Relaxed structures: Ga4Se3S

One point defect at a time was put into Ga4Se3S: Ga vacancy (site 1 of 4); Se vacancy (site 1 of 3); Se interstitial. The perfect cell has 32 atoms. Its lattice was held, and the atoms relaxed.

Ga4Se3S (Imm2), relaxed in PBE+D3(BJ) (GPAW):
{"group": "Imm2", "cell": {"a": 3.736, "b": 31.715, "c": 6.465}, "sites": [["Ga", "4d", 0, 0.0386, 0.3391], ["Ga", "4d", 0, 0.2114, 0.6668], ["Ga", "4d", 0, 0.2887, 0.6662], ["Ga", "4d", 0, 0.4612, 0.328], ["S", "4d", 0, 0.0721, 0.6672], ["Se", "4d", 0, 0.1734, 0.3335], ["Se", "4d", 0, 0.3267, 0.3326], ["Se", "4d", 0, 0.424, 0.6666]]}

A neutral Ga vacancy (site 1 of 4) in Ga4Se3S (Imm2), 32-atom cell, spin-polarized, relaxed in PBE+D3(BJ) (GPAW):
31
Lattice="-3.7357 0 -6.4649 -3.7357 0 6.4649 1.8679 15.8575 3.2324" pbc="T T T"
Ga -3.737 1.242 -4.245
Ga -3.638 6.699 -2.401
S -3.735 2.284 -2.114
Ga -3.719 9.11 -2.016
Se -1.866 5.449 -1.224
Ga -5.606 1.233 -1.067
Ga -1.869 1.236 -1.06
Se -1.866 10.387 -0.965
Ga -1.871 14.643 -0.997
Ga -5.601 6.893 0.488
Ga -1.866 6.874 0.839
Se -5.606 2.44 1.111
Se -1.869 2.45 1.119
S -1.868 13.589 1.125
Ga -1.866 9.298 1.241
Se -3.845 5.739 1.789
Se 0.114 5.74 1.789
Ga -3.738 1.247 2.221
Ga -3.738 14.626 2.174
Ga -0.001 14.627 2.18
Se -3.683 10.402 2.416
Se -0.052 10.403 2.419
Ga -3.829 6.699 4.064
S -3.74 2.288 4.352
Ga -3.749 9.11 4.448
Se -3.734 13.448 4.366
Se -0.005 13.443 4.369
Se -1.866 5.453 4.958
Ga -1.869 14.65 5.47
Se -1.866 9.284 6.2
S -1.871 13.582 7.589

A neutral Se vacancy (site 1 of 3) in Ga4Se3S (Imm2), 32-atom cell, relaxed in PBE+D3(BJ) (GPAW):
31
Lattice="-3.7357 0 -6.4649 -3.7357 0 6.4649 1.8679 15.8575 3.2324" pbc="T T T"
Ga -4.114 1.367 -4.315
Ga -3.733 6.668 -2.152
Ga -3.731 9.122 -2.154
S -3.764 2.352 -2.117
Ga -1.869 1.097 -1.585
Se -1.868 5.46 -1.066
Se -1.867 10.333 -1.075
Ga -5.604 1.268 -1.009
Ga -1.891 14.74 -1.007
Ga -5.602 6.659 1.086
Ga -1.868 6.685 1.081
Ga -5.601 9.115 1.088
Ga -1.869 9.135 1.083
S -1.904 13.57 1.086
Se -5.604 2.364 1.182
Ga -0.001 14.524 2.119
Ga -3.36 1.367 2.151
Se -3.724 5.458 2.157
Se -0.01 5.46 2.156
Se -3.739 10.336 2.161
Se 0.005 10.333 2.156
Ga -3.736 14.664 2.156
S -3.709 2.352 4.349
Ga -3.737 6.666 4.314
Ga -3.738 9.119 4.312
Se -0.001 13.466 4.324
Se -3.736 13.538 4.368
Se -1.866 5.466 5.389
Se -1.867 10.318 5.395
Ga -1.847 14.74 5.458
S -1.833 13.57 7.551

A neutral Se interstitial in Ga4Se3S (Imm2), 32-atom cell, relaxed in PBE+D3(BJ) (GPAW) (doubtful: the cells may differ in a second way, such as a distortion that only some of them made, so their differences needn't come from the stated change):
33
Lattice="-3.7357 0 -6.4649 -3.7357 0 6.4649 1.8679 15.8575 3.2324" pbc="T T T"
Ga -3.737 1.082 -3.206
Ga -3.737 6.933 -3.062
Se -1.88 5.599 -2.168
Se -1.845 10.537 -2.233
S -3.734 2.137 -1.074
Se -3.714 13.228 -1.046
Ga -5.462 6.928 -0.103
Ga -2.008 6.933 -0.099
Ga -1.936 9.363 -0.08
Ga -5.484 0.974 0.036
Ga -1.984 0.98 0.04
Ga -1.867 14.481 0.04
Se 0.002 10.436 1.011
Se -3.734 5.592 1.05
Se 0 6.102 1.067
Se -3.74 10.55 1.093
S -1.861 13.354 2.131
Se -5.588 2.265 2.152
Se -1.881 2.273 2.153
Ga -3.731 0.968 3.127
Ga -3.733 6.795 3.217
Ga -3.734 9.253 3.201
Ga -0.001 9.347 3.21
Ga -3.682 14.395 3.243
Ga -0.047 14.401 3.244
Se -1.891 10.543 4.235
Se -1.854 5.591 4.296
S -3.734 1.707 5.393
Se -3.753 13.234 5.424
Se -3.735 3.871 6.418
Ga -1.801 9.357 6.383
Ga -1.864 14.404 6.501
S -1.868 13.444 8.661
